Computed properties of HfZr6RuN8 (P2/m)

This crystal was derived from HfZr6TiN8 (P2/m; itself made from ZrN by substitution) by replacing Ti by Ru.

How was it computed?
VASP relaxed the cell in PBEsol, with PBE PAW potentials (N, Zr_sv, Ru_pv, Hf_pv), a 520 eV cutoff, Gaussian smearing of 0.1 eV. A copy was also relaxed with the machine-learned potential PET-OMat-S and r2SCAN (VASP).

Computing times, on virtual CPUs of a shared server
Method | k-points | One run
PBEsol (VASP) | 6×10×3 | 2.9 min on 6 CPUs
r2SCAN (VASP) | 6×10×3 | 1.8 min on 16 CPUs
HSE06 (VASP) | 3×5×2 | 13 min on 16 CPUs
PET-OMat-S | n/a | under 1 s on 1 CPU
One run is the wall time to compute the 16-atom cell from scratch, at fixed geometry with those k-points, plus any analysis of its bands, orbitals and charges, which differs between methods.

The density of states is a broadened average over interpolated bands, and can be 20% or more from the value at the Fermi level itself.

What does the calculation predict?
Formation energy (eV/atom): PBEsol gives −1.661, PET-OMat-S gives −1.521
Volume per atom (Å³): PBEsol gives 11.47, PET-OMat-S gives 11.78, r2SCAN gives 11.73
Bulk modulus (GPa): PET-OMat-S gives 240
Density of states within 0.4 eV of E_F (states/eV per atom): PBEsol gives 0.33, r2SCAN gives 0.32

It has no band gap in PBEsol, and the states at the Fermi level are mainly Zr d.

What is known of its stability?
At 0 K, PET-OMat-S finds no imaginary vibration in a supercell of 32 atoms.

Where are the atoms?
The crystal is monoclinic (P2/m). Its primitive cell in extended XYZ format, in Å:
16
Lattice="0 5.5135 -0.0115 3.2143 0 0 0 -1.8005 -10.3496" pbc="T T T"
N 0 1.856 -9.002
N 1.607 0.97 -6.407
N 0 0.009 -3.986
N 1.607 4.58 -1.354
N 1.607 -0.867 -9.007
N 0 3.704 -6.375
N 1.607 2.743 -3.954
N 0 1.857 -1.359
Ru 1.607 -0.9 -5.175
Zr 0 0.015 -7.682
Zr 0 3.698 -2.679
Zr 1.607 2.757 -0.006
Zr 1.607 2.819 -7.798
Zr 1.607 0.894 -2.563
Zr 0 0 0
Hf 0 1.856 -5.181